Relaxed structures: NiCu2Al

One point defect at a time was put into NiCu2Al: Ni vacancy; Cu vacancy (next to 4 Cu and 4 Ni); Cu vacancy (next to 4 Al and 4 Cu). The perfect cell has 32 atoms. Its lattice was held, and the atoms relaxed.

A neutral Ni vacancy in NiCu2Al (F-43m), 32-atom cell, relaxed in PBEsol:
{"group": "F-43m", "cell": {"a": 11.402}, "sites": [["Al", "16e", 0.1243, 0.1243, 0.1243], ["Al", "16e", 0.1288, 0.1288, 0.6288], ["Cu", "4a", 0, 0, 0], ["Cu", "4b", 0, 0, 0.5], ["Cu", "16e", 0.1243, 0.1243, 0.3757], ["Cu", "16e", 0.1295, 0.1295, 0.8705], ["Cu", "24g", 0.0045, 0.25, 0.25], ["Ni", "4c", 0.25, 0.25, 0.25], ["Ni", "24f", 0, 0, 0.2492]]}

A neutral Cu vacancy (next to 4 Cu and 4 Ni) in NiCu2Al (F-43m), 32-atom cell, relaxed in PBEsol:
{"group": "F-43m", "cell": {"a": 11.402}, "sites": [["Al", "4a", 0, 0, 0], ["Al", "4b", 0, 0, 0.5], ["Al", "24g", 0.0025, 0.25, 0.25], ["Cu", "4c", 0.25, 0.25, 0.25], ["Cu", "16e", 0.1245, 0.1245, 0.3755], ["Cu", "16e", 0.1303, 0.1303, 0.8697], ["Cu", "24f", 0, 0, 0.2495], ["Ni", "16e", 0.1244, 0.1244, 0.1244], ["Ni", "16e", 0.1286, 0.1286, 0.6286]]}

A neutral Cu vacancy (next to 4 Al and 4 Cu) in NiCu2Al (F-43m), 32-atom cell, relaxed in PBEsol:
{"group": "F-43m", "cell": {"a": 11.402}, "sites": [["Al", "16e", 0.1127, 0.1127, 0.1127], ["Al", "16e", 0.127, 0.127, 0.627], ["Cu", "4b", 0, 0, 0.5], ["Cu", "16e", 0.1218, 0.1218, 0.8782], ["Cu", "16e", 0.126, 0.126, 0.374], ["Cu", "24g", 0.0034, 0.25, 0.25], ["Ni", "4c", 0.25, 0.25, 0.25], ["Ni", "4d", 0.25, 0.25, 0.75], ["Ni", "24f", 0, 0, 0.2571]]}
